Relaxed structures: Ta2NbCN2

In Ta2NbCN2, a fraction x of the Nb atoms was replaced by W. Every composition used one cell of 12 atoms with 2 of these sites, and the atoms and the lattice relaxed.

Ta4NbWC2N4 (Imm2), relaxed in LDA (SIESTA):
{"group": "Imm2", "cell": {"a": 5.738, "b": 9.078, "c": 5.133}, "sites": [["C", "2a", 0, 0, 0.3849], ["C", "2b", 0, 0.5, 0.8965], ["N", "4d", 0, 0.1935, 0.8079], ["N", "4d", 0, 0.3029, 0.3063], ["Nb", "2b", 0, 0.5, 0.4945], ["Ta", "8e", 0.2499, 0.3341, 0.0003], ["W", "2a", 0, 0, 0.9943]]}

Ta2WCN2 (Amm2), relaxed in PBE (VASP):
{"group": "Amm2", "cell": {"a": 2.903, "b": 9.187, "c": 5.189}, "sites": [["C", "2a", 0, 0, 0.3847], ["N", "4d", 0, 0.1928, 0.81], ["Ta", "4e", 0.5, 0.1651, 0.4999], ["W", "2a", 0, 0, 0.9954]]}
